Crystal record: CdAuSn (P63/mmc)

CdAuSn was derived from LiAuSn (P63/mmc) by replacing Li by Cd.

The geometry is from r2SCAN (VASP, 520 eV cutoff) under symmetry constraints. Values from PBEsol (VASP) and the machine-learned potential MACE-MPA-0 follow a separate relaxation.

Computing times, on virtual CPUs of a shared Intel Xeon server
Method | k-points | One run
r2SCAN (VASP) | 9×9×6 | not given
r2SCAN (GPAW) | 9×9×6 | 93 s on 6 CPUs
PBEsol (VASP) | 9×9×6 | not given
r2SCAN+rVV10 (VASP) | 9×9×6 | not given
MACE-MPA-0 | n/a | under 1 s on 1 CPU
One run is the wall time to compute the 6-atom cell from scratch, at fixed geometry with those k-points, plus any analysis of its bands, orbitals and charges, which differs between methods.

A machine-learned potential finds that this structure, once disturbed, distorts and gains at least 65 meV per atom. The density of states is a broadened average over interpolated bands, and can be 20% or more from the value at the Fermi level itself.

Method | Formation energy (eV/atom) | Volume per atom (Å³) | Density of states at E_F (states/eV per atom) | Highest phonon at Γ (cm⁻¹)
r2SCAN | 0.023 | 22.07 | 0.34 | n/a
PBEsol | −0.042 | 21.40 | 0.35 | 149
MACE-MPA-0 | −0.050 | 22.54 | n/a | 121

It has no band gap in r2SCAN. With 12×12×8 k-points in place of 9×9×6, r2SCAN gives a density of states at E_F of 0.38 states/eV per atom.

At 0 K, PBEsol finds it unstable against strain, though local-orbital PBEsol in the program SIESTA finds no imaginary vibration at the zone centre. In r2SCAN it is unstable against its elements.

The crystal is hexagonal (P63/mmc). Its primitive cell in extended XYZ format, in Å:
6
Lattice="5.14 0 0 -2.57 4.4513 0 0 0 5.7875" pbc="T T T"
Cd 0 0 0
Cd 0 0 2.894
Sn 2.57 1.484 1.447
Sn 0 2.968 4.341
Au 0 2.968 1.447
Au 2.57 1.484 4.341